Relaxed structures: TiTe2

In a sheet of TiTe2, every Ti atom was replaced by Si, Zr, Nb or Hf. Each began in the structure of TiTe2, and the atoms and the in-plane lattice relaxed within its symmetry.

A sheet of SiTe2, relaxed in LDA:
3
Lattice="3.716 0 0 -1.858 3.2182 0 0 0 16.2113" pbc="T T F"
Te 1.858 1.073 6.497
Si 0 0 8.106
Te 0 2.145 9.714

A sheet of NbTe2, relaxed in LDA:
3
Lattice="3.5527 0 0 -1.7763 3.0767 0 0 0 16.5688" pbc="T T F"
Te 1.776 1.026 6.429
Nb 0 0 8.284
Te 0 2.051 10.14

A sheet of ZrTe2, held on the lattice of TiTe2, relaxed in LDA:
3
Lattice="3.6257 0 0 -1.8128 3.1399 0 0 0 16.4611" pbc="T T F"
Te 1.813 1.047 6.318
Zr 0 0 8.231
Te 0 2.093 10.143
